Tetragonal Ta2CrMoN2 from first principles

This crystal was derived from Ta2VMoN2 (P4mm; itself made from TaMoN by substitution) by replacing V by Cr.

Method
GPAW relaxed the cell in PBEsol, with GPAW's PBE PAW data sets, plane waves to 850 eV, Gaussian smearing of 0.1 eV. A copy was also relaxed with the machine-learned potential PET-OMat-S.

Computing times, on virtual CPUs of a shared server
Method | k-points | One run
PBEsol (GPAW) | 11×11×5 | 2.1 min on 4 CPUs
SCAN (VASP) | 11×11×5 | not given
PET-OMat-S | n/a | under 1 s on 1 CPU
One run is the wall time to compute the 6-atom cell from scratch, at fixed geometry with those k-points, plus any analysis of its bands, orbitals and charges, which differs between methods.

The density of states is a broadened average over interpolated bands, and can be 20% or more from the value at the Fermi level itself. The properties listed below are for a state with no moment on Cr.

Structure
The crystal is tetragonal (P4mm). Its primitive cell in POSCAR format:
Ta2CrMoN2
1.0
3.0292 0 0
0 -3.0292 0
0 0 -7.5264
N Cr Mo Ta
2 1 1 2
Direct
0 0 0.6265
0.5 0.5 0.3672
0.5 0.5 0.0982
0 0 0.9149
0 0 0.3265
0.5 0.5 0.6667

Stability
At 0 K, PET-OMat-S finds no imaginary vibration in a supercell of 24 atoms.

Properties
Method | Formation energy (eV/atom) | Volume per atom (Å³) | Bulk modulus (GPa) | Density of states at E_F (states/eV per atom)
PBEsol | n/a | 11.51 | n/a | 0.30
PET-OMat-S | −0.775 | 11.87 | 295 | n/a

It has no band gap in PBEsol, and the states at the Fermi level are mainly Ta d, Cr d and Mo d.